TaReS2Se2 (R3m)

TaReS2Se2 was modelled from MoReS2Se2 (R3m; itself made from MoS2 by substitution) by replacing Mo by Ta.

Structure relaxed by PBE+D3(BJ) in the program VASP.

Computing times, on virtual CPUs of a shared server
Method | k-points | One run
PBE+D3(BJ) (VASP) | 13×13×13 | 3.3 min on 4 CPUs
One run is the wall time to compute the 6-atom cell from scratch, at fixed geometry with those k-points, plus any analysis of its bands, orbitals and charges, which differs between methods.

A machine-learned potential finds that this structure, once disturbed, distorts and gains at least 22 meV per atom. The density of states is a broadened average over interpolated bands, and can be 20% or more from the value at the Fermi level itself. The formation energy's elemental references include the S8 molecule.

Trigonal, R3m (No. 160, hexagonal axes), with a = 3.319 Å, c = 35.296 Å
S 3a (0, 0, 0.2926), 3a (0, 0, 0.7863)
Se 3a (0, 0, 0.3799), 3a (0, 0, 0.8789)
Ta 3a (0, 0, 0.4966)
Re 3a (0, 0, 0.9997)

Method | Formation energy (eV/atom) | Volume per atom (Å³) | Density of states at E_F (states/eV per atom)
PBE+D3(BJ) | −0.643 | 18.71 | 0.60

It has no band gap in PBE+D3(BJ), and the states at the Fermi level are mainly Re d and Ta d.